Relaxed structures: CuO

Films of CuO with (101) faces were cut to different thicknesses. Each has the bulk's composition, and bare surfaces. The in-plane lattice was held at the bulk's, and all atoms relaxed.

The (101) surface of CuO (P42/mmc), 5.1 Å film, relaxed in PBE (GPAW):
8
Lattice="5.9636 0 0 0 2.9584 0 0 0 16.8439" pbc="T T F"
O 0.404 1.479 6.613
Cu 1.561 0 6.986
Cu 4.644 1.479 7.274
O 2.765 1.479 7.392
O 4.75 1.479 9.452
Cu 2.871 1.479 9.57
Cu 5.954 0 9.858
O 1.147 1.479 10.231

The (101) surface of CuO (P42/mmc), 7.7 Å film, relaxed in PBE (GPAW):
12
Lattice="5.9636 0 0 0 2.9584 0 0 0 19.4066" pbc="T T F"
O 0.432 1.479 6.587
Cu 1.561 0 7.068
Cu 4.634 1.479 7.161
O 2.767 1.479 7.607
O 4.852 1.479 9.232
Cu 0.04 0 9.703
Cu 3.022 1.479 9.703
O 1.192 1.479 10.174
O 3.278 1.479 11.8
Cu 1.411 1.479 12.245
Cu 4.484 0 12.339
O 5.612 1.479 12.819

The (101) surface of CuO (P42/mmc), 10.3 Å film, relaxed in PBE (GPAW):
16
Lattice="5.9636 0 0 0 2.9584 0 0 0 21.9692" pbc="T T F"
O 0.42 1.479 6.58
Cu 1.535 0 7.087
Cu 4.623 1.479 7.167
O 2.751 1.479 7.638
O 4.906 1.479 9.215
Cu 3.037 1.479 9.653
Cu 0.061 0 9.781
O 1.219 1.479 10.329
O 3.354 1.479 11.641
Cu 4.512 0 12.188
Cu 1.537 1.479 12.316
O 5.631 1.479 12.754
O 1.822 1.479 14.331
Cu 5.914 1.479 14.802
Cu 3.038 0 14.882
O 4.153 1.479 15.389
